Relaxed structures: Co

In pure Co, the spins of the Co atoms were started parallel, alternating in sign from one plane of Co to the next, or absent. The atoms, the lattice and the sizes of the moments relaxed in each state.

Co (Cmcm), spins ferromagnetic, relaxed in r2SCAN:
{"group": "Cmcm", "cell": {"a": 2.445, "b": 9.286, "c": 7.579}, "sites": [["Co", "4c", 0, 0.0216, 0.75], ["Co", "4c", 0, 0.2448, 0.25], ["Co", "8f", 0, 0.3744, 0.5167]]}

Co (Cmcm), spins ferromagnetic, relaxed in PBEsol:
{"group": "Cmcm", "cell": {"a": 2.427, "b": 9.095, "c": 7.578}, "sites": [["Co", "4c", 0, 0.0196, 0.75], ["Co", "4c", 0, 0.2471, 0.25], ["Co", "8f", 0, 0.3727, 0.5173]]}

Co (Cmcm), no spin, relaxed in r2SCAN:
{"group": "Cmcm", "cell": {"a": 2.404, "b": 8.915, "c": 7.49}, "sites": [["Co", "4c", 0, 0.0229, 0.75], ["Co", "4c", 0, 0.2441, 0.25], ["Co", "8f", 0, 0.3715, 0.5188]]}

Co (Cmcm), no spin, relaxed in PBEsol:
{"group": "Cmcm", "cell": {"a": 2.4, "b": 8.886, "c": 7.491}, "sites": [["Co", "4c", 0, 0.0222, 0.75], ["Co", "4c", 0, 0.2449, 0.25], ["Co", "8f", 0, 0.3712, 0.5193]]}
